Relaxed structures from a DFT study of Cl on Sb's site in AlSb (F-43m)

They can include metastable forms and reference structures, such as a clean host or a free molecule. Learned potentials proposed many of the starting structures, and made any amorphous part.

A periodic cell (Al27ClSb26, charge -2), relaxed in HSE06:
54
Lattice="9.2372 0 -9.2372 0 9.2372 -9.2372 9.2372 9.2372 0" pbc="T T T"
Sb 13.862 13.88 -16.925
Sb 16.851 16.897 -16.9
Al 9.711 10.929 -15.874
Al 15.36 12.301 -15.359
Al 9.183 6.168 -15.338
Al 11.954 9.587 -15.252
Al 12.192 15.269 -15.32
Al 15.302 18.387 -15.321
Sb 7.807 10.652 -13.968
Sb 10.562 13.624 -14.019
Sb 10.744 7.674 -13.779
Sb 13.823 10.813 -13.764
Sb 16.882 13.858 -13.801
Sb 13.726 16.868 -13.805
Al 18.439 12.3 -12.281
Al 12.24 12.43 -12.325
Al 9.376 15.417 -12.345
Al 9.162 9.155 -12.223
Al 3.035 9.258 -12.239
Al 15.319 15.388 -12.245
Sb 4.896 10.823 -11.063
Sb 10.769 4.658 -10.8
Sb 13.846 7.71 -10.763
Sb 10.758 10.774 -10.779
Sb 7.766 13.903 -10.818
Sb 7.641 7.634 -10.654
Sb 16.852 10.816 -10.732
Sb 13.757 13.9 -10.684
Sb 10.634 17.12 -10.613
Al 6.165 15.38 -9.254
Al 6.161 3.195 -9.165
Al 3.027 6.311 -9.183
Al 12.284 9.238 -9.203
Al 6.082 9.266 -9.202
Al 9.242 12.332 -9.228
Al 9.167 6.044 -9.126
Al 9.1 0.329 -8.868
Cl 2.544 10.727 -8.757
Sb 10.757 7.653 -7.676
Sb 7.687 10.793 -7.683
Sb 13.86 10.774 -7.678
Sb 10.752 13.909 -7.672
Sb 4.456 7.895 -7.561
Sb 7.867 4.392 -7.504
Al 6.193 6.186 -6.295
Al 3.072 3.095 -6.162
Al 9.222 9.222 -6.144
Sb 4.668 4.665 -4.692
Sb 7.698 7.666 -4.613
Sb 10.763 10.792 -4.609
Al 6.405 3.153 -3.323
Al 3.105 6.155 -3.098
Al 6.17 9.239 -3.078
Al 3.451 3.273 -0.383

A periodic cell (Al27ClSb26, charge -3, net moment 1 μB), relaxed in HSE06:
54
Lattice="9.2372 0 -9.2372 0 9.2372 -9.2372 9.2372 9.2372 0" pbc="T T T"
Al 9.236 9.6 -17.952
Sb 13.875 13.882 -16.923
Sb 16.862 16.912 -16.891
Al 9.742 11.237 -15.886
Al 11.794 9.588 -15.385
Al 9.168 6.163 -15.322
Al 15.33 12.265 -15.348
Al 12.192 15.267 -15.333
Al 15.316 18.393 -15.314
Sb 7.842 10.67 -13.996
Sb 10.545 13.643 -14.029
Sb 10.745 7.662 -13.772
Sb 13.751 10.74 -13.834
Sb 16.875 13.821 -13.801
Sb 13.733 16.859 -13.808
Al 12.239 12.398 -12.369
Al 15.403 9.278 -12.324
Al 18.419 12.263 -12.257
Al 9.401 15.445 -12.328
Al 9.159 9.149 -12.239
Al 3.034 9.236 -12.228
Al 15.316 15.36 -12.247
Sb 4.907 10.814 -11.076
Sb 10.761 4.626 -10.784
Sb 13.851 7.717 -10.77
Sb 10.749 10.773 -10.786
Sb 7.766 13.914 -10.821
Sb 7.641 7.62 -10.664
Sb 16.903 10.748 -10.673
Sb 13.753 13.86 -10.698
Sb 10.629 17.13 -10.589
Al 6.186 3.169 -9.175
Al 3.034 6.295 -9.201
Al 6.068 9.24 -9.203
Al 12.289 9.245 -9.211
Al 9.234 12.334 -9.229
Al 6.177 15.4 -9.245
Al 9.169 6.038 -9.121
Cl 2.651 10.712 -8.742
Sb 10.755 7.662 -7.68
Sb 7.676 10.783 -7.689
Sb 13.86 10.775 -7.671
Sb 10.748 13.908 -7.667
Sb 4.43 7.891 -7.564
Sb 7.84 4.427 -7.49
Al 6.159 6.211 -6.312
Al 3.069 3.096 -6.151
Al 9.207 9.214 -6.135
Sb 4.665 4.669 -4.678
Sb 7.681 7.664 -4.602
Sb 10.761 10.78 -4.601
Al 6.421 3.141 -3.335
Al 3.09 6.145 -3.08
Al 3.479 3.276 -0.389

A periodic cell (Al27ClSb26, charge -4), relaxed in HSE06:
54
Lattice="9.2372 0 -9.2372 0 9.2372 -9.2372 9.2372 9.2372 0" pbc="T T T"
Al 9.501 9.52 -17.664
Sb 13.895 13.896 -16.916
Sb 16.873 16.902 -16.851
Al 9.724 11.555 -15.885
Al 11.514 9.494 -15.655
Al 15.257 12.194 -15.329
Al 12.212 15.292 -15.344
Al 18.367 15.343 -15.286
Al 15.343 18.405 -15.298
Sb 13.6 10.594 -13.973
Sb 7.852 10.732 -14.003
Sb 10.573 13.703 -13.995
Sb 10.706 7.649 -13.783
Sb 16.854 13.725 -13.785
Sb 13.767 16.857 -13.802
Al 12.256 12.321 -12.429
Al 12.319 6.188 -12.318
Al 9.146 9.16 -12.267
Al 15.407 9.411 -12.328
Al 15.321 15.304 -12.251
Al 9.402 15.49 -12.322
Al 3.042 9.206 -12.218
Al 18.4 12.199 -12.186
Sb 4.895 10.818 -11.065
Sb 10.756 4.646 -10.806
Sb 13.875 7.757 -10.789
Sb 10.736 10.773 -10.793
Sb 7.762 13.939 -10.818
Sb 7.639 7.616 -10.7
Sb 13.778 13.76 -10.722
Sb 10.668 17.096 -10.571
Sb 17.04 10.609 -10.528
Al 6.25 3.096 -9.191
Al 3.072 6.224 -9.236
Al 15.418 6.201 -9.233
Al 6.065 9.216 -9.218
Al 12.301 9.258 -9.221
Al 9.216 12.334 -9.229
Al 9.181 6.065 -9.139
Cl 2.636 10.821 -8.772
Sb 10.76 7.686 -7.682
Sb 7.656 10.773 -7.69
Sb 13.87 10.777 -7.657
Sb 10.744 13.895 -7.662
Sb 4.423 7.866 -7.61
Sb 7.803 4.494 -7.514
Al 6.153 6.261 -6.309
Al 3.071 3.097 -6.133
Al 9.2 9.223 -6.122
Sb 4.663 4.696 -4.673
Sb 7.659 7.707 -4.575
Sb 10.766 10.773 -4.577
Al 6.405 3.147 -3.317
Al 3.503 3.349 -0.416

A periodic cell (Al27ClSb26, charge +2), relaxed in DD-RSH-CAM:
54
Lattice="9.2372 0 -9.2372 0 9.2372 -9.2372 9.2372 9.2372 0" pbc="T T T"
Cl 10.807 10.376 -17.014
Sb 13.892 13.895 -16.876
Sb 16.96 16.941 -16.894
Sb 10.73 7.697 -13.875
Sb 13.821 10.773 -13.894
Sb 13.873 16.943 -13.85
Sb 7.665 10.747 -13.826
Sb 16.925 13.839 -13.843
Sb 10.841 13.903 -13.806
Al 9.254 9.247 -12.291
Al 12.323 12.283 -12.295
Al 15.4 15.39 -12.318
Sb 10.72 4.653 -10.814
Sb 7.693 7.706 -10.79
Sb 13.854 7.706 -10.774
Sb 4.636 10.734 -10.802
Sb 10.777 10.78 -10.762
Sb 13.878 13.835 -10.792
Sb 7.704 13.863 -10.766
Sb 10.823 16.927 -10.765
Sb 16.986 10.766 -10.731
Al 12.323 15.337 -9.251
Al 9.245 6.209 -9.232
Al 0.047 9.169 -9.212
Al 6.189 9.239 -9.226
Al 12.32 9.24 -9.239
Al 9.238 12.316 -9.234
Al 15.382 12.278 -9.242
Sb 7.653 4.662 -7.757
Sb 4.61 7.685 -7.752
Sb 10.777 7.724 -7.699
Sb 7.709 10.779 -7.699
Sb 13.844 10.78 -7.698
Sb 10.778 13.845 -7.699
Al 12.312 6.213 -6.164
Al 3.087 9.142 -6.169
Al 9.234 9.241 -6.157
Al 15.372 9.244 -6.178
Al 6.178 12.289 -6.154
Al 12.313 12.315 -6.161
Al 9.23 15.345 -6.156
Al 6.133 6.186 -6.141
Al 8.946 3.402 -5.861
Sb 4.605 4.626 -4.628
Sb 7.7 7.705 -4.622
Sb 10.776 10.778 -4.633
Al 6.147 3.121 -3.07
Al 3.093 6.187 -3.1
Al 9.22 6.188 -3.053
Al 6.164 9.224 -3.074
Al 12.3 9.234 -3.113
Al 9.233 12.284 -3.097
Al 3.322 3.335 -0.242
Al 6.182 6.189 -0.013

A periodic cell (Al27ClSb26, charge +1, net moment 1 μB), relaxed in DD-RSH-CAM:
54
Lattice="9.2372 0 -9.2372 0 9.2372 -9.2372 9.2372 9.2372 0" pbc="T T T"
Cl 10.76 10.332 -16.953
Sb 13.88 13.899 -16.901
Sb 16.94 16.926 -16.895
Sb 10.733 7.689 -13.861
Sb 7.703 10.796 -13.865
Sb 13.814 10.776 -13.898
Sb 16.925 13.836 -13.841
Sb 10.814 13.9 -13.829
Sb 13.874 16.96 -13.839
Al 6.164 6.159 -12.317
Al 15.4 9.244 -12.315
Al 9.236 9.262 -12.312
Al 12.314 12.308 -12.312
Sb 10.749 4.663 -10.799
Sb 7.686 7.725 -10.792
Sb 13.857 7.717 -10.777
Sb 4.608 10.797 -10.773
Sb 10.78 10.782 -10.774
Sb 13.877 13.838 -10.79
Sb 7.704 13.864 -10.771
Sb 10.819 16.926 -10.773
Sb 16.987 10.773 -10.728
Al 9.234 6.208 -9.245
Al 12.318 9.246 -9.236
Al 6.165 9.263 -9.244
Al 9.234 12.311 -9.242
Al 15.399 12.304 -9.231
Al 12.324 15.346 -9.246
Al 9.263 18.383 -9.213
Sb 7.679 4.661 -7.731
Sb 4.617 7.691 -7.746
Sb 10.779 7.718 -7.697
Sb 7.7 10.783 -7.697
Sb 13.854 10.783 -7.699
Sb 10.776 13.838 -7.702
Al 6.154 0.019 -6.157
Al 3.081 3.077 -6.158
Al 3.074 9.134 -6.167
Al 9.239 9.246 -6.16
Al 6.161 12.308 -6.163
Al 9.232 15.347 -6.154
Al 9.15 3.233 -6.068
Al 6.146 6.183 -6.146
Al 12.327 6.208 -6.149
Sb 4.611 4.63 -4.629
Sb 7.699 7.715 -4.621
Sb 10.776 10.783 -4.624
Al 3.081 0.02 -3.086
Al 0.01 3.07 -3.077
Al 6.156 3.114 -3.082
Al 3.097 6.183 -3.093
Al 9.222 6.181 -3.066
Al 3.163 3.226 -0.082
Al 6.171 6.181 -0.017

A periodic cell (Al27ClSb26), relaxed in DD-RSH-CAM:
54
Lattice="9.2372 0 -9.2372 0 9.2372 -9.2372 9.2372 9.2372 0" pbc="T T T"
Cl 10.789 9.706 -16.932
Sb 13.809 13.93 -16.894
Sb 16.859 16.841 -16.884
Al 6.264 9.352 -15.363
Al 15.345 12.334 -15.409
Sb 7.938 11.007 -14.101
Sb 13.789 10.734 -13.926
Sb 10.825 13.935 -13.904
Sb 10.727 7.602 -13.776
Sb 16.892 13.828 -13.816
Sb 13.918 17.114 -13.796
Al 9.207 9.356 -12.425
Al 12.307 12.335 -12.369
Al 9.254 3.105 -12.266
Al 6.158 6.217 -12.318
Al 15.407 9.25 -12.31
Al 6.156 12.236 -12.318
Al 3.113 9.351 -12.213
Sb 10.827 16.84 -10.857
Sb 13.855 7.728 -10.767
Sb 7.629 7.886 -10.847
Sb 10.783 10.801 -10.814
Sb 7.678 13.82 -10.799
Sb 13.899 13.828 -10.819
Sb 10.729 4.71 -10.731
Sb 17.019 10.746 -10.696
Sb 4.373 11.008 -10.537
Al 9.162 6.338 -9.314
Al 6.048 9.356 -9.27
Al 9.227 12.301 -9.25
Al 12.335 15.319 -9.258
Al 9.189 18.157 -9.287
Al 6.213 3.104 -9.222
Al 12.318 9.288 -9.235
Al 11.789 3.297 -8.722
Sb 7.747 4.709 -7.745
Sb 4.699 7.6 -7.749
Sb 10.779 7.753 -7.699
Sb 7.662 10.8 -7.696
Sb 13.895 10.803 -7.701
Sb 10.778 13.821 -7.699
Al 9.75 3.298 -6.679
Al 9.242 9.288 -6.161
Al 3.092 3.067 -6.147
Al 6.202 6.121 -6.122
Al 12.39 6.323 -6.091
Al 3.139 8.912 -6.1
Al 9.22 15.319 -6.139
Sb 4.639 4.588 -4.598
Sb 7.711 7.727 -4.625
Sb 10.775 10.803 -4.582
Al 9.207 6.115 -3.122
Al 3.116 6.122 -3.035
Al 6.12 6.115 -0.033

A periodic cell (Al27ClSb26, charge -1, net moment 1 μB), relaxed in DD-RSH-CAM:
54
Lattice="9.2372 0 -9.2372 0 9.2372 -9.2372 9.2372 9.2372 0" pbc="T T T"
Cl 10.731 12.03 -16.995
Sb 13.963 13.921 -16.892
Sb 17.021 16.887 -16.89
Al 12.345 15.415 -15.379
Al 15.441 18.425 -15.408
Sb 13.616 10.518 -14.103
Sb 10.739 7.649 -13.933
Sb 7.758 10.786 -13.908
Sb 16.895 13.665 -13.812
Sb 10.833 13.922 -13.76
Sb 13.903 16.925 -13.82
Al 9.254 9.185 -12.351
Al 12.354 12.165 -12.42
Al 15.41 9.381 -12.313
Al 6.172 12.3 -12.318
Al 15.402 15.288 -12.317
Al 9.24 15.45 -12.258
Al 12.316 18.426 -12.282
Sb 10.745 4.693 -10.89
Sb 7.663 7.686 -10.812
Sb 13.901 7.718 -10.809
Sb 10.778 10.732 -10.794
Sb 13.909 13.663 -10.825
Sb 7.715 13.839 -10.773
Sb 4.579 10.791 -10.731
Sb 10.837 16.884 -10.702
Sb 17.192 10.524 -10.532
Al 12.407 3.379 -9.326
Al 9.227 6.173 -9.259
Al 12.337 9.205 -9.25
Al 15.508 12.167 -9.27
Al 12.397 15.245 -9.302
Al 6.126 9.19 -9.225
Al 9.246 12.274 -9.239
Al 6.229 15.449 -9.248
Al 0.57 9.169 -8.681
Sb 7.6 4.693 -7.74
Sb 4.546 7.657 -7.736
Sb 10.785 7.677 -7.702
Sb 7.689 10.735 -7.705
Sb 13.882 10.734 -7.695
Sb 10.788 13.809 -7.699
Al 2.533 9.182 -6.702
Al 9.238 9.208 -6.151
Al 12.33 12.275 -6.158
Al 9.162 3.376 -6.078
Al 6.106 6.22 -6.144
Al 6.061 12.164 -6.128
Al 9.179 15.242 -6.092
Sb 4.627 4.601 -4.626
Sb 7.68 7.721 -4.586
Sb 10.793 10.735 -4.604
Al 3.105 6.217 -3.145
Al 9.216 12.168 -2.979

A periodic cell (Al27ClSb26, charge -2), relaxed in DD-RSH-CAM:
54
Lattice="9.2372 0 -9.2372 0 9.2372 -9.2372 9.2372 9.2372 0" pbc="T T T"
Sb 13.863 13.876 -16.922
Sb 16.851 16.901 -16.896
Al 9.713 10.932 -15.877
Al 15.366 12.299 -15.361
Al 9.185 6.169 -15.342
Al 11.954 9.583 -15.258
Al 12.191 15.272 -15.328
Al 15.295 18.385 -15.319
Sb 7.807 10.648 -13.967
Sb 10.569 13.622 -14.02
Sb 10.741 7.677 -13.78
Sb 13.821 10.813 -13.772
Sb 16.884 13.861 -13.805
Sb 13.721 16.863 -13.803
Al 15.403 9.246 -12.311
Al 18.439 12.299 -12.285
Al 12.243 12.424 -12.319
Al 9.371 15.415 -12.345
Al 9.16 9.152 -12.217
Al 3.038 9.262 -12.24
Al 15.321 15.388 -12.246
Sb 4.897 10.827 -11.065
Sb 10.768 4.652 -10.8
Sb 13.849 7.707 -10.766
Sb 10.755 10.772 -10.775
Sb 7.761 13.903 -10.813
Sb 16.86 10.815 -10.731
Sb 13.755 13.908 -10.683
Sb 7.639 7.63 -10.647
Sb 10.636 17.123 -10.62
Al 6.155 3.189 -9.17
Al 3.022 6.313 -9.18
Al 12.291 9.238 -9.209
Al 6.082 9.27 -9.204
Al 9.239 12.331 -9.228
Al 6.163 15.382 -9.25
Al 9.176 6.046 -9.126
Al 9.107 0.325 -8.869
Cl 2.547 10.726 -8.755
Sb 10.759 7.664 -7.679
Sb 7.688 10.791 -7.684
Sb 13.857 10.773 -7.676
Sb 10.753 13.905 -7.671
Sb 4.461 7.896 -7.564
Sb 7.866 4.392 -7.511
Al 6.192 6.185 -6.289
Al 3.071 3.093 -6.159
Al 9.221 9.223 -6.142
Sb 4.662 4.665 -4.687
Sb 7.693 7.672 -4.608
Sb 10.763 10.791 -4.609
Al 6.407 3.156 -3.325
Al 3.101 6.156 -3.096
Al 3.448 3.267 -0.378

A periodic cell (Al27ClSb26, charge -3, net moment 1 μB), relaxed in DD-RSH-CAM:
54
Lattice="9.2372 0 -9.2372 0 9.2372 -9.2372 9.2372 9.2372 0" pbc="T T T"
Al 9.241 9.603 -17.952
Sb 13.873 13.881 -16.922
Sb 16.864 16.916 -16.893
Al 9.744 11.244 -15.89
Al 11.794 9.591 -15.389
Al 9.168 6.165 -15.322
Al 15.33 12.264 -15.347
Al 12.189 15.264 -15.332
Al 15.315 18.393 -15.313
Sb 7.846 10.673 -14
Sb 10.536 13.637 -14.035
Sb 10.747 7.666 -13.774
Sb 13.748 10.737 -13.836
Sb 16.875 13.821 -13.801
Sb 13.73 16.858 -13.807
Al 12.237 12.399 -12.372
Al 15.404 9.278 -12.325
Al 18.418 12.261 -12.256
Al 9.405 15.444 -12.33
Al 9.157 9.149 -12.238
Al 3.032 9.235 -12.225
Al 15.316 15.359 -12.246
Sb 4.909 10.814 -11.078
Sb 10.759 4.625 -10.782
Sb 13.851 7.719 -10.77
Sb 10.749 10.774 -10.788
Sb 7.768 13.917 -10.821
Sb 7.64 7.619 -10.661
Sb 16.904 10.744 -10.67
Sb 13.751 13.858 -10.698
Sb 10.624 17.132 -10.586
Al 6.189 3.171 -9.174
Al 3.034 6.297 -9.201
Al 6.065 9.24 -9.201
Al 12.289 9.246 -9.211
Al 9.234 12.335 -9.229
Al 6.176 15.4 -9.244
Al 9.168 6.035 -9.118
Cl 2.652 10.711 -8.744
Sb 10.756 7.662 -7.679
Sb 7.676 10.782 -7.689
Sb 13.863 10.777 -7.671
Sb 10.749 13.91 -7.668
Sb 4.427 7.893 -7.559
Sb 7.846 4.42 -7.481
Al 6.16 6.21 -6.316
Al 3.069 3.096 -6.152
Al 9.206 9.213 -6.134
Sb 4.665 4.672 -4.68
Sb 7.681 7.66 -4.601
Sb 10.762 10.779 -4.601
Al 6.424 3.144 -3.337
Al 3.09 6.145 -3.079
Al 3.477 3.273 -0.388

A periodic cell (Al27ClSb26, charge -4), relaxed in DD-RSH-CAM:
54
Lattice="9.2372 0 -9.2372 0 9.2372 -9.2372 9.2372 9.2372 0" pbc="T T T"
Al 9.503 9.523 -17.666
Sb 13.894 13.895 -16.914
Sb 16.876 16.906 -16.854
Al 9.729 11.56 -15.89
Al 11.515 9.497 -15.658
Al 15.254 12.191 -15.327
Al 12.209 15.29 -15.343
Al 18.367 15.344 -15.286
Al 15.343 18.405 -15.297
Sb 13.595 10.587 -13.975
Sb 7.859 10.737 -14.01
Sb 10.565 13.698 -13.999
Sb 10.709 7.653 -13.786
Sb 16.854 13.722 -13.785
Sb 13.764 16.856 -13.801
Al 12.255 12.321 -12.433
Al 12.319 6.188 -12.317
Al 9.145 9.16 -12.267
Al 15.408 9.414 -12.329
Al 15.32 15.303 -12.251
Al 9.405 15.49 -12.322
Al 3.039 9.205 -12.214
Al 18.398 12.196 -12.184
Sb 4.896 10.817 -11.067
Sb 10.754 4.644 -10.804
Sb 13.877 7.761 -10.791
Sb 10.736 10.774 -10.795
Sb 7.763 13.941 -10.819
Sb 7.639 7.616 -10.697
Sb 13.777 13.757 -10.721
Sb 10.662 17.1 -10.566
Sb 17.043 10.602 -10.523
Al 6.253 3.096 -9.191
Al 3.073 6.226 -9.237
Al 15.417 6.202 -9.233
Al 6.062 9.216 -9.215
Al 12.302 9.258 -9.222
Al 9.216 12.334 -9.229
Al 9.18 6.063 -9.136
Cl 2.637 10.818 -8.773
Sb 10.76 7.686 -7.682
Sb 7.656 10.773 -7.69
Sb 13.872 10.778 -7.658
Sb 10.745 13.897 -7.663
Sb 4.418 7.87 -7.605
Sb 7.808 4.489 -7.506
Al 6.153 6.262 -6.312
Al 3.071 3.098 -6.133
Al 9.199 9.221 -6.121
Sb 4.664 4.698 -4.674
Sb 7.658 7.705 -4.573
Sb 10.766 10.773 -4.577
Al 6.408 3.148 -3.32
Al 3.501 3.346 -0.414

A periodic cell (Al27ClSb26, charge -1, net moment 1 μB), relaxed in r2SCAN+rVV10:
54
Lattice="9.2372 0 -9.2372 0 9.2372 -9.2372 9.2372 9.2372 0" pbc="T T T"
Cl 10.827 9.585 -16.967
Sb 13.781 13.936 -16.887
Sb 16.835 16.833 -16.888
Al 15.344 12.351 -15.407
Al 6.294 9.383 -15.345
Sb 8.017 11.052 -14.159
Sb 13.783 10.748 -13.925
Sb 10.821 13.93 -13.931
Sb 16.889 13.845 -13.806
Sb 13.925 17.158 -13.777
Sb 10.74 7.596 -13.748
Al 9.205 9.384 -12.439
Al 12.299 12.351 -12.363
Al 9.259 3.122 -12.256
Al 6.16 6.247 -12.307
Al 15.402 9.257 -12.303
Al 6.146 12.051 -12.299
Al 3.11 9.374 -12.171
Sb 10.807 16.818 -10.878
Sb 13.854 7.731 -10.758
Sb 7.623 7.932 -10.838
Sb 10.774 10.822 -10.797
Sb 7.628 13.793 -10.838
Sb 13.902 13.842 -10.815
Sb 10.731 4.713 -10.694
Sb 17.02 10.758 -10.687
Sb 4.288 11.041 -10.436
Al 9.16 6.358 -9.306
Al 6.022 9.381 -9.252
Al 9.214 12.348 -9.252
Al 12.339 15.345 -9.253
Al 9.169 18.13 -9.303
Al 6.213 3.117 -9.207
Al 12.319 9.305 -9.226
Al 11.735 3.296 -8.657
Sb 7.785 4.699 -7.736
Sb 4.731 7.576 -7.721
Sb 10.78 7.774 -7.687
Sb 7.671 10.818 -7.691
Sb 13.892 10.821 -7.682
Sb 10.779 13.85 -7.688
Al 9.812 3.27 -6.73
Al 3.105 3.109 -6.125
Al 6.218 6.076 -6.096
Al 12.395 6.344 -6.073
Al 3.159 8.887 -6.079
Al 9.241 9.301 -6.144
Al 9.217 15.346 -6.13
Sb 7.704 7.726 -4.614
Sb 10.783 10.822 -4.574
Sb 4.686 4.557 -4.538
Al 9.186 6.076 -3.127
Al 3.132 6.096 -3.022
Al 6.116 6.088 -0.041

A periodic cell (Al27ClSb26, charge -1, net moment 1 μB), relaxed in r2SCAN+rVV10:
54
Lattice="9.2372 0 -9.2372 0 9.2372 -9.2372 9.2372 9.2372 0" pbc="T T T"
Al 15.412 15.426 -18.445
Cl 10.881 10.72 -18.156
Sb 13.801 13.807 -16.963
Sb 17.02 17.031 -16.927
Al 15.352 12.305 -15.361
Al 12.301 15.35 -15.356
Al 9.261 6.208 -15.346
Al 6.21 9.269 -15.334
Al 9.771 11.723 -15.299
Al 11.758 9.783 -15.239
Sb 16.888 13.908 -13.865
Sb 13.892 16.899 -13.857
Sb 10.717 7.779 -13.764
Sb 7.777 10.755 -13.769
Sb 13.792 10.822 -13.792
Sb 10.8 13.769 -13.827
Al 18.444 12.341 -12.356
Al 6.161 6.17 -12.221
Al 12.381 12.395 -12.168
Al 9.156 9.175 -12.124
Sb 10.726 4.72 -10.864
Sb 4.717 10.749 -10.885
Sb 16.837 10.829 -10.854
Sb 10.787 16.827 -10.873
Sb 13.855 7.717 -10.748
Sb 10.779 10.793 -10.713
Sb 7.699 13.868 -10.747
Sb 7.642 7.638 -10.552
Sb 13.911 13.914 -10.59
Al 12.328 9.258 -9.179
Al 9.246 12.339 -9.182
Al 6.283 3.139 -9.091
Al 9.22 6.046 -9.083
Al 3.119 6.281 -9.107
Al 6.046 9.229 -9.098
Sb 10.789 7.69 -7.656
Sb 7.685 10.791 -7.662
Sb 13.899 10.791 -7.648
Sb 10.79 13.896 -7.648
Sb 4.337 8.004 -7.46
Sb 7.99 4.359 -7.423
Al 6.132 6.178 -6.378
Al 3.098 3.095 -6.123
Al 9.216 9.219 -6.129
Sb 4.659 4.692 -4.668
Sb 7.633 7.652 -4.663
Sb 10.769 10.78 -4.612
Al 9.2 6.097 -3.161
Al 6.211 3.133 -3.144
Al 3.106 6.223 -3.13
Al 6.113 9.218 -3.133
Al 12.323 9.21 -3.112
Al 3.166 3.171 -0.332
Al 9.174 9.19 -0.295
